Relaxed structures: FeCoNi

A uniaxial stress strained FeCoNi along [100]. Positive strain is tensile. Indices refer to the conventional cell of the ordered crystal (Imm2). The atoms and the rest of the lattice relaxed, so that the only stress is the imposed one.

FeCoNi (Imm2), -2% uniaxial strain along [100], spin-polarized, relaxed in PBEsol (VASP):
{"group": "Imm2", "cell": {"a": 2.393, "b": 3.56, "c": 7.442}, "sites": [["Co", "2a", 0, 0, 0.6675], ["Fe", "2a", 0, 0, 0.0003], ["Ni", "2a", 0, 0, 0.3322]]}

FeCoNi (Imm2), -1% uniaxial strain along [100], spin-polarized, relaxed in PBEsol (VASP):
{"group": "Imm2", "cell": {"a": 2.418, "b": 3.538, "c": 7.446}, "sites": [["Co", "2a", 0, 0, 0.6674], ["Fe", "2a", 0, 0, 0.0005], ["Ni", "2a", 0, 0, 0.3322]]}

FeCoNi (Imm2), +1% uniaxial strain along [100], spin-polarized, relaxed in PBEsol (VASP):
{"group": "Imm2", "cell": {"a": 2.466, "b": 3.49, "c": 7.456}, "sites": [["Co", "2a", 0, 0, 0.667], ["Fe", "2a", 0, 0, 0.0008], ["Ni", "2a", 0, 0, 0.3322]]}

FeCoNi (Imm2), +2% uniaxial strain along [100], spin-polarized, relaxed in PBEsol (VASP):
{"group": "Imm2", "cell": {"a": 2.491, "b": 3.464, "c": 7.461}, "sites": [["Co", "2a", 0, 0, 0.6668], ["Fe", "2a", 0, 0, 0.001], ["Ni", "2a", 0, 0, 0.3322]]}

FeCoNi (Imm2), +2% uniaxial strain along [100], other dimensions held, spin-polarized, relaxed in PBEsol (VASP):
{"group": "Imm2", "cell": {"a": 2.491, "b": 3.514, "c": 7.451}, "sites": [["Co", "2a", 0, 0, 0.667], ["Fe", "2a", 0, 0, 0.0008], ["Ni", "2a", 0, 0, 0.3322]]}
